Relaxed structures: GaAlP2

Hydrostatic pressure was applied to GaAlP2. The atoms and the lattice relaxed at each pressure.

GaAlP2 (P-4m2), relaxed in TM (VASP):
{"group": "P-4m2", "cell": {"a": 3.856, "c": 5.442}, "sites": [["Al", "1c", 0.5, 0.5, 0.5], ["Ga", "1a", 0, 0, 0], ["P", "2g", 0, 0.5, 0.2507]]}

GaAlP2 (P-4m2), at 1.5 GPa, relaxed in r2SCAN (VASP):
{"group": "P-4m2", "cell": {"a": 3.844, "c": 5.427}, "sites": [["Al", "1c", 0.5, 0.5, 0.5], ["Ga", "1a", 0, 0, 0], ["P", "2g", 0, 0.5, 0.2504]]}

GaAlP2 (P-4m2), at 1.5 GPa, relaxed in PBEsol (VASP):
{"group": "P-4m2", "cell": {"a": 3.837, "c": 5.419}, "sites": [["Al", "1c", 0.5, 0.5, 0.5], ["Ga", "1a", 0, 0, 0], ["P", "2g", 0, 0.5, 0.2495]]}

GaAlP2 (P-4m2), at 1.5 GPa, relaxed in PBEsol+D3(BJ) (GPAW):
{"group": "P-4m2", "cell": {"a": 3.828, "c": 5.399}, "sites": [["Al", "1c", 0.5, 0.5, 0.5], ["Ga", "1a", 0, 0, 0], ["P", "2g", 0, 0.5, 0.252]]}

GaAlP2 (P-4m2), at 1.5 GPa, relaxed in TM (VASP):
{"group": "P-4m2", "cell": {"a": 3.838, "c": 5.41}, "sites": [["Al", "1c", 0.5, 0.5, 0.5], ["Ga", "1a", 0, 0, 0], ["P", "2g", 0, 0.5, 0.2507]]}

GaAlP2 (P-4m2), at 3 GPa, relaxed in r2SCAN (VASP):
{"group": "P-4m2", "cell": {"a": 3.824, "c": 5.4}, "sites": [["Al", "1c", 0.5, 0.5, 0.5], ["Ga", "1a", 0, 0, 0], ["P", "2g", 0, 0.5, 0.2503]]}

GaAlP2 (P-4m2), at 3 GPa, relaxed in PBEsol (VASP):
{"group": "P-4m2", "cell": {"a": 3.817, "c": 5.391}, "sites": [["Al", "1c", 0.5, 0.5, 0.5], ["Ga", "1a", 0, 0, 0], ["P", "2g", 0, 0.5, 0.2494]]}

GaAlP2 (P-4m2), at 3 GPa, relaxed in PBEsol+D3(BJ) (GPAW):
{"group": "P-4m2", "cell": {"a": 3.809, "c": 5.372}, "sites": [["Al", "1c", 0.5, 0.5, 0.5], ["Ga", "1a", 0, 0, 0], ["P", "2g", 0, 0.5, 0.252]]}

GaAlP2 (P-4m2), at 3 GPa, relaxed in TM (VASP):
{"group": "P-4m2", "cell": {"a": 3.817, "c": 5.383}, "sites": [["Al", "1c", 0.5, 0.5, 0.5], ["Ga", "1a", 0, 0, 0], ["P", "2g", 0, 0.5, 0.2506]]}

GaAlP2 (P-4m2), at 4.5 GPa, relaxed in r2SCAN (VASP):
{"group": "P-4m2", "cell": {"a": 3.806, "c": 5.374}, "sites": [["Al", "1c", 0.5, 0.5, 0.5], ["Ga", "1a", 0, 0, 0], ["P", "2g", 0, 0.5, 0.2503]]}

GaAlP2 (P-4m2), at 4.5 GPa, relaxed in PBEsol (VASP):
{"group": "P-4m2", "cell": {"a": 3.799, "c": 5.364}, "sites": [["Al", "1c", 0.5, 0.5, 0.5], ["Ga", "1a", 0, 0, 0], ["P", "2g", 0, 0.5, 0.2494]]}

GaAlP2 (P-4m2), at 4.5 GPa, relaxed in PBEsol+D3(BJ) (GPAW):
{"group": "P-4m2", "cell": {"a": 3.792, "c": 5.347}, "sites": [["Al", "1c", 0.5, 0.5, 0.5], ["Ga", "1a", 0, 0, 0], ["P", "2g", 0, 0.5, 0.2521]]}

GaAlP2 (P-4m2), at 4.5 GPa, relaxed in TM (VASP):
{"group": "P-4m2", "cell": {"a": 3.793, "c": 5.368}, "sites": [["Al", "1c", 0.5, 0.5, 0.5], ["Ga", "1a", 0, 0, 0], ["P", "2g", 0, 0.5, 0.2504]]}

GaAlP2 (P-4m2), at 6 GPa, relaxed in r2SCAN (VASP):
{"group": "P-4m2", "cell": {"a": 3.789, "c": 5.35}, "sites": [["Al", "1c", 0.5, 0.5, 0.5], ["Ga", "1a", 0, 0, 0], ["P", "2g", 0, 0.5, 0.2502]]}

GaAlP2 (P-4m2), at 6 GPa, relaxed in PBEsol (VASP):
{"group": "P-4m2", "cell": {"a": 3.781, "c": 5.339}, "sites": [["Al", "1c", 0.5, 0.5, 0.5], ["Ga", "1a", 0, 0, 0], ["P", "2g", 0, 0.5, 0.2493]]}

GaAlP2 (P-4m2), at 6 GPa, relaxed in PBEsol+D3(BJ) (GPAW):
{"group": "P-4m2", "cell": {"a": 3.775, "c": 5.322}, "sites": [["Al", "1c", 0.5, 0.5, 0.5], ["Ga", "1a", 0, 0, 0], ["P", "2g", 0, 0.5, 0.2521]]}

GaAlP2 (P-4m2), at 6 GPa, relaxed in TM (VASP):
{"group": "P-4m2", "cell": {"a": 3.78, "c": 5.326}, "sites": [["Al", "1c", 0.5, 0.5, 0.5], ["Ga", "1a", 0, 0, 0], ["P", "2g", 0, 0.5, 0.2504]]}
